Relaxed structures: Al5PAs3Sb

One point defect at a time was put into Al5PAs3Sb: Al vacancy (next to 4 As); Sb-on-P antisite. The perfect cell has 40 atoms. Its lattice was held, and the atoms relaxed.

A neutral Al vacancy (next to 4 As) in Al5PAs3Sb (R3m), 40-atom cell, spin-polarized, relaxed in LDA (VASP):
{"group": "R3m", "cell": {"a": 8.057, "c": 49.455}, "sites": [["Al", "3a", 0, 0, 0.2049], ["Al", "3a", 0, 0, 0.3945], ["Al", "3a", 0, 0, 0.5992], ["Al", "3a", 0, 0, 0.8043], ["Al", "9b", 0.0006, 0.5003, 0.805], ["Al", "9b", 0.0089, 0.5045, 0.6002], ["Al", "9b", 0.1671, 0.3341, 0.5374], ["Al", "9b", 0.1677, 0.3354, 0.7256], ["Al", "9b", 0.1703, 0.3407, 0.3311], ["As", "3a", 0, 0, 0.1547], ["As", "3a", 0, 0, 0.3457], ["As", "3a", 0, 0, 0.953], ["As", "9b", 0.0009, 0.5005, 0.9482], ["As", "9b", 0.1671, 0.3341, 0.4874], ["As", "9b", 0.1793, 0.3586, 0.6772], ["P", "3a", 0, 0, 0.551], ["P", "9b", 0.0017, 0.5008, 0.5517], ["Sb", "3a", 0, 0, 0.7501], ["Sb", "9b", 0.0028, 0.5014, 0.7511]]}

A neutral Sb-on-P antisite in Al5PAs3Sb (R3m), 40-atom cell, relaxed in LDA (VASP):
{"group": "R3m", "cell": {"a": 8.057, "c": 49.455}, "sites": [["Al", "3a", 0, 0, 0.2029], ["Al", "3a", 0, 0, 0.3975], ["Al", "3a", 0, 0, 0.603], ["Al", "3a", 0, 0, 0.8016], ["Al", "3a", 0, 0, 0.9971], ["Al", "9b", 0.0005, 0.5003, 0.8045], ["Al", "9b", 0.0007, 0.5003, 0.5986], ["Al", "9b", 0.0038, 0.5019, 0.9983], ["Al", "9b", 0.1685, 0.3371, 0.729], ["Al", "9b", 0.1775, 0.355, 0.5351], ["As", "3a", 0, 0, 0.1538], ["As", "3a", 0, 0, 0.3485], ["As", "3a", 0, 0, 0.9478], ["As", "9b", 0.0056, 0.5028, 0.9491], ["As", "9b", 0.1674, 0.3347, 0.6799], ["As", "9b", 0.1694, 0.3388, 0.4859], ["P", "9b", 0.1671, 0.3342, 0.8841], ["Sb", "3a", 0, 0, 0.5508], ["Sb", "3a", 0, 0, 0.7488], ["Sb", "9b", 0.002, 0.501, 0.7514]]}
